Monoclinic Ca2HfZrP4 from first principles

Ca2HfZrP4 was built from Ca2HfZrSb4 (P2/m) by replacing Sb by P.

The geometry is from r2SCAN (our DFT code, 500 eV cutoff) under symmetry constraints. Values from PBEsol (our DFT code), the machine-learned potential PET-MAD-S 1.6 and MS-PBEl (VASP) follow a separate relaxation.

Computing times, on virtual CPUs of a shared AMD EPYC server
Method | k-points | One run
r2SCAN (our DFT code) | 6×9×5 | 70 s on 1 CPU
r2SCAN (VASP) | 6×9×5 | not given
PBEsol (our DFT code) | 6×9×5 | 44 s on 1 CPU
LAK (VASP) | 6×9×5 | not given
MS-PBEl (VASP) | 6×9×5 | not given
HSE06 (our DFT code) | 5×7×4 | 69 s on 2 CPUs
PET-MAD-S 1.6 | n/a | under 1 s on 1 CPU
One run is the wall time to compute the 8-atom cell from scratch, at fixed geometry with those k-points, plus any analysis of its bands, orbitals and charges, which differs between methods.

The formation energy's elemental references include orthorhombic P. MS-PBEl is a meta-GGA “made simple”, meant for molecules on metals. The density of states is a broadened average over interpolated bands, and can be 20% or more from the value at the Fermi level itself.

The crystal is monoclinic (P2/m). Its primitive cell in POSCAR format:
Ca2HfZrP4
1.0
6.6627 0 -0.0004
0 3.8446 0
-2.2188 0 6.5956
Ca Zr P Hf
2 1 4 1
Direct
0 0 0
0.5 0.5 0
0.5 0 0.5
0.2388 0 0.7225
0.7612 0 0.2775
0.2567 0.5 0.2764
0.7433 0.5 0.7236
0 0.5 0.5

At 0 K, r2SCAN finds no imaginary vibration at the zone centre.

Formation energy (eV/atom): r2SCAN gives −1.471, PBEsol gives −1.311, PET-MAD-S 1.6 gives −1.474, MS-PBEl gives −1.287
Volume per atom (Å³): r2SCAN gives 21.12, PBEsol gives 20.30, PET-MAD-S 1.6 gives 21.12, MS-PBEl gives 21.46
Bulk modulus (GPa): PBEsol gives 88, PET-MAD-S 1.6 gives 84
Density of states within 0.4 eV of E_F (states/eV per atom): r2SCAN gives 0.12, PBEsol gives 0.17, MS-PBEl gives 0.13
Shear modulus (GPa): PBEsol gives 57, PET-MAD-S 1.6 gives 59
Debye temperature from elasticity (K): PBEsol gives 416, PET-MAD-S 1.6 gives 423

It has no band gap in r2SCAN, and the states at the Fermi level are mainly P p and Zr d. It has none in HSE06 either.